IrCu2Al3 (P-3m1)

IrCu2Al3 was modelled from RhCu2Al3 (P-3m1) by replacing Rh by Ir.

How was it computed?
The geometry is from r2SCAN (our DFT code, 500 eV cutoff) under symmetry constraints. Values from the hybrid HSE06 (our DFT code) follow a separate relaxation.

Computing times, on virtual CPUs of a shared AMD EPYC server
Method | k-points | One run
r2SCAN (our DFT code) | 11×11×7 | 34 s on 1 CPU
mBEEF (VASP) | 11×11×7 | not given
r2SCAN+SOC (our DFT code) | 11×11×7 | 52 s on 1 CPU
HSE03+SOC (our DFT code) | 9×9×6 | 76 s on 16 CPUs
HSE06 (our DFT code) | 9×9×6 | 33 s on 4 CPUs
One run is the wall time to compute the 6-atom cell from scratch, at fixed geometry with those k-points, plus any analysis of its bands, orbitals and charges, which differs between methods.

The plasma energy is the unscreened one, from the bands' slopes on the Fermi surface, which was sampled on a fine grid of its own, and not on the k-mesh. It is not the plasmon's energy, which is shifted by transitions between bands. Among metals that have been measured, Drude fits to optical data mostly come within 10% of such values for simple and noble metals. They are up to about 40% lower for transition metals and their compounds, and lower still for strongly correlated ones. The mean over directions is a root mean square. Spin-orbit coupling can matter with Ir: in tests on metals with 5d elements, it lowered the plasma energy by 5% typically and 17% at most. The resistivity is only the part that phonons cause in a perfect, ordered crystal, by the Boltzmann equation with harmonic phonons and no thermal expansion. In tests, half of 74 compounds measured 1.1 to 2 times r2SCAN's value, or 1.2 to 2.1 times PBEsol's, in part from their defects. A quarter measured more, carbides often several times as much, and a few about a third less than was computed. Spin-orbit coupling is left out, and can matter with Ir: in tests with Ta, W, Re, Ir and Pt, leaving it out put the resistivity 4 to 36% low. The mean over directions is the inverse of the mean conductivity, and is near a polycrystal's value. HSE06 tends to make a metal's bands too wide and its moments too large, so a GGA is often nearer to measurement.

Where are the atoms?
data_IrCu2Al3
_symmetry_space_group_name_H-M 'P-3m1'
_symmetry_Int_Tables_number 164
_cell_length_a 4.202
_cell_length_b 4.202
_cell_length_c 5.159
_cell_angle_alpha 90
_cell_angle_beta 90
_cell_angle_gamma 120
loop_
_atom_site_label
_atom_site_fract_x
_atom_site_fract_y
_atom_site_fract_z
Al1 0 0 0.5
Al2 0.6667 0.3333 0.1707
Cu1 0.3333 0.6667 0.3243
Ir1 0 0 0

What does the calculation predict?
Formation energy (eV/atom): r2SCAN gives −0.526, HSE06 gives −0.561
Volume per atom (Å³): r2SCAN gives 13.15, HSE06 gives 13.28
Resistivity from phonons at 300 K (mean over directions), in μΩ cm: r2SCAN gives 10.9
Drude plasma energy (mean over directions), in eV: r2SCAN gives 6.02

It has no band gap in r2SCAN. It has none in HSE03+SOC or HSE06 either.

What is known of its stability?
At 0 K, r2SCAN finds no imaginary vibration in a supercell of 192 atoms.